Relaxed structures: TaRuO4

Films of TaRuO4 were cut with (100) or (110) faces. Each has the bulk's composition, and bare surfaces. Indices refer to the conventional cell of the ordered crystal (I41md). On the tetragonal axes of the simpler crystal in which Ru and Ta aren't told apart, (100) is of the type {110} and (110) is of the type {100}. The in-plane lattice was held at the bulk's, and all atoms relaxed.

TaRuO4 (I41md), spin-polarized, relaxed in PBEsol (doubtful):
{"group": "I4_1md", "cell": {"a": 6.781, "c": 5.758}, "sites": [["O", "8b", 0, 0.2021, 0.4887], ["O", "8b", 0, 0.2132, 0.0007], ["Ru", "4a", 0, 0, 0.7505], ["Ta", "4a", 0, 0, 0.2242]]}

TaRuO4 (I41md), spin-polarized, relaxed in r2SCAN+rVV10:
{"group": "I4_1md", "cell": {"a": 6.75, "c": 5.867}, "sites": [["O", "8b", 0, 0.2014, 0.4858], ["O", "8b", 0, 0.2101, 0.0032], ["Ru", "4a", 0, 0, 0.7489], ["Ta", "4a", 0, 0, 0.2265]]}

The (100) surface of TaRuO4 (I41md), 10.2 Å film, spin-polarized, relaxed in r2SCAN:
36
Lattice="6.7615 0 0 0 5.8869 0 0 0 22.6725" pbc="T T F"
O 0 1.492 6.626
O 0 4.413 6.682
Ta 0 0.044 7.763
O 2.074 0.124 7.817
O 4.687 0.124 7.817
O 2.008 2.892 7.82
O 4.754 2.892 7.82
Ru 0 2.95 7.946
Ru 3.381 4.396 7.947
Ta 3.381 1.574 8.197
O 0 1.458 9.301
O 0 4.5 9.328
O 3.381 4.454 9.858
O 3.381 1.58 10.048
Ru 0 1.481 11.336
O 1.394 3.031 11.336
O 5.367 3.031 11.336
Ta 3.381 3.24 11.336
Ta 0 4.571 11.336
O 1.406 5.882 11.336
Ru 3.381 5.877 11.336
O 5.356 5.882 11.336
O 3.381 1.58 12.624
O 3.381 4.454 12.815
O 0 4.5 13.344
O 0 1.458 13.371
Ta 3.381 1.574 14.475
Ru 0 2.95 14.727
Ru 3.381 4.396 14.726
Ta 0 0.044 14.909
O 2.074 0.124 14.856
O 4.687 0.124 14.856
O 2.008 2.892 14.852
O 4.754 2.892 14.852
O 0 1.492 16.047
O 0 4.413 15.99

The (100) surface of TaRuO4 (I41md), 10.2 Å film, spin-polarized, relaxed in PBEsol (doubtful):
36
Lattice="6.7812 0 0 0 5.7579 0 0 0 22.6725" pbc="T T F"
O 0 1.475 6.585
O 0 4.299 6.617
Ta 0 0.025 7.715
O 2.086 0.095 7.808
O 4.696 0.095 7.808
O 1.957 2.853 7.865
O 4.824 2.853 7.865
Ru 0 2.884 8.004
Ru 3.391 4.266 7.957
Ta 3.391 1.572 8.161
O 0 4.429 9.344
O 0 1.469 9.366
O 3.391 4.366 9.857
O 3.391 1.538 10.018
O 1.442 0 11.336
Ru 3.391 0.012 11.336
O 5.339 0 11.336
Ru 0 1.411 11.336
O 1.395 2.932 11.336
O 5.386 2.932 11.336
Ta 3.391 3.153 11.336
Ta 0 4.462 11.336
O 3.391 1.538 12.654
O 3.391 4.366 12.815
O 0 1.469 13.307
O 0 4.429 13.329
Ta 3.391 1.572 14.512
Ru 0 2.884 14.668
Ru 3.391 4.266 14.715
O 1.957 2.853 14.807
O 4.824 2.853 14.807
O 2.086 0.095 14.865
O 4.696 0.095 14.865
Ta 0 0.025 14.958
O 0 1.475 16.088
O 0 4.299 16.055

The (100) surface of TaRuO4 (I41md), 10.2 Å film, spin-polarized, relaxed in r2SCAN+rVV10:
36
Lattice="6.7487 0 0 0 5.8684 0 0 0 22.6725" pbc="T T F"
O 0 1.491 6.628
O 0 4.397 6.684
Ta 0 0.045 7.769
O 2.069 0.121 7.825
O 4.68 0.121 7.825
O 1.998 2.885 7.828
O 4.751 2.885 7.828
Ru 3.374 4.379 7.949
Ru 0 2.942 7.953
Ta 3.374 1.571 8.203
O 0 1.451 9.308
O 0 4.484 9.332
O 3.374 4.444 9.858
O 3.374 1.576 10.051
Ru 0 1.474 11.336
O 1.392 3.018 11.336
O 5.357 3.018 11.336
Ta 3.374 3.232 11.336
Ta 0 4.557 11.336
O 1.406 5.865 11.336
Ru 3.374 5.862 11.336
O 5.342 5.865 11.336
O 3.374 1.576 12.621
O 3.374 4.444 12.815
O 0 4.484 13.34
O 0 1.451 13.365
Ta 3.374 1.571 14.47
Ru 0 2.942 14.72
Ru 3.374 4.379 14.724
O 2.069 0.121 14.847
O 4.68 0.121 14.847
O 1.998 2.885 14.844
O 4.751 2.885 14.844
Ta 0 0.045 14.904
O 0 1.491 16.044
O 0 4.397 15.988

The (110) surface of TaRuO4 (I41md), 9.6 Å film, spin-polarized, relaxed in r2SCAN:
24
Lattice="5.6142 0.0624 0 -2.5839 4.9846 0 0 0 22.237" pbc="T T F"
O 2.21 0.41 6.523
O 3.78 2.952 6.502
Ru 3.631 1.291 7.617
Ta -0.76 3.93 7.592
O -0.299 2.097 8.43
O 1.074 4.408 8.352
O 2.432 1.959 8.952
O -1.847 4.611 8.991
Ru 2.15 3.806 9.879
Ta 0.81 1.48 9.961
O 4.76 0.698 10.816
O 0.524 3.111 10.903
O 3.331 3.142 11.334
O 1.953 0.667 11.421
Ta 3.618 1.511 12.276
Ru -0.657 3.774 12.358
O 0.96 4.642 13.246
O -0.375 1.928 13.285
O 2.508 2.128 13.807
O -1.733 4.377 13.885
Ru 0.824 1.259 14.62
Ta 2.047 3.961 14.645
O 5.017 0.441 15.714
O 0.973 2.921 15.735

The (110) surface of TaRuO4 (I41md), 9.6 Å film, spin-polarized, relaxed in PBEsol (doubtful):
24
Lattice="5.5929 0 0 -2.629 4.9365 0 0 0 22.237" pbc="T T F"
O 3.79 2.813 6.421
O 2.228 0.374 6.467
Ru 3.577 1.249 7.621
Ta -0.795 3.867 7.582
O -0.333 2.062 8.437
O 1.028 4.343 8.355
O 2.401 1.927 8.931
O -1.909 4.554 8.96
Ru 2.09 3.727 9.88
Ta 0.786 1.453 9.962
O 4.712 0.629 10.82
O 0.484 3.081 10.923
O 3.28 3.081 11.314
O 1.916 0.629 11.417
Ta 3.582 1.453 12.275
Ru -0.706 3.727 12.357
O -0.396 1.927 13.306
O 0.887 4.554 13.277
O 2.463 2.062 13.8
O -1.768 4.343 13.882
Ru 0.78 1.249 14.616
Ta 2.002 3.867 14.655
O 5.025 0.374 15.77
O 0.994 2.813 15.816

The (110) surface of TaRuO4 (I41md), 9.6 Å film, spin-polarized, relaxed in r2SCAN+rVV10:
24
Lattice="5.6017 0.0592 0 -2.5809 4.972 0 0 0 22.237" pbc="T T F"
O 2.191 0.419 6.535
O 3.757 2.948 6.507
Ru 3.624 1.285 7.62
Ta -0.76 3.917 7.599
O 1.081 4.39 8.342
O -0.285 2.083 8.42
O 2.441 1.947 8.968
O -1.835 4.59 9.01
Ru 2.14 3.793 9.881
Ta 0.81 1.475 9.963
O 4.737 0.698 10.806
O 0.506 3.112 10.891
O 3.306 3.141 11.346
O 1.936 0.668 11.431
Ta 3.611 1.505 12.274
Ru -0.661 3.764 12.356
O 0.966 4.619 13.227
O -0.36 1.918 13.269
O 2.516 2.112 13.817
O -1.72 4.36 13.895
Ru 0.824 1.256 14.617
Ta 2.041 3.946 14.638
O 4.992 0.448 15.702
O 0.956 2.918 15.73
